ZrVH4 (R-3m)

This crystal was derived from ZrTiH4 (C2/m; itself made from TiH2 by substitution) by replacing Ti by V.

How was it computed?
Structure relaxed by PBE in the program VASP. Also run on that structure: all-electron PBEsol (FLEUR). Relaxed separately: the machine-learned potential MACE-MPA-0.

Computing times, on virtual CPUs of a shared server
Method | k-points | One run
PBE (VASP) | 12×12×7 | not given
PBEsol (FLEUR) | 12×12×7 | 17 min on 2 CPUs
MACE-MPA-0 | n/a | under 1 s on 1 CPU
One run is the wall time to compute the 6-atom cell from scratch, at fixed geometry with those k-points, plus any analysis of its bands, orbitals and charges, which differs between methods.

The density of states is a broadened average over interpolated bands, and can be 20% or more from the value at the Fermi level itself. Bulk ZrVH4 was computed with parallel spins. At its relaxed geometry under PBE, the lower of two antiparallel starts ends within 15 meV per magnetic atom, so the true order is left open.

Where are the atoms?
The crystal is trigonal (R-3m). Its primitive cell in POSCAR format:
ZrVH4
1.0
-1.5175 2.8057 -0.1238
-3.1887 0.0859 -0.1238
1.3655 -0.839 5.4021
H V Zr
4 1 1
Direct
0.3861 0.3861 0.1583
0.1323 0.1323 0.3968
0.8677 0.8677 0.6032
0.6139 0.6139 0.8417
0.5 0.5 0.5
0 0 0

What does the calculation predict?
Property | PBE | MACE-MPA-0 | PBEsol
Formation energy (eV/atom) | −0.321 | −0.381 | n/a
Spin moment per atom (μB) | 0.16 | n/a | 0.00
Volume per atom (Å³) | 7.83 | 7.93 | n/a
Bulk modulus (GPa) | n/a | 143 | n/a
Density of states at E_F (states/eV per atom) | 0.52 | n/a | 0.49

It has no band gap in PBE, and the states at the Fermi level are mainly V d and Zr d. In ABINIT, PBE gives a spin moment per atom of 0.22 μB and a density of states at E_F of 0.45 states/eV per atom.

What is known of its stability?
At 0 K, MACE-MPA-0 finds no imaginary vibration in a supercell of 24 atoms.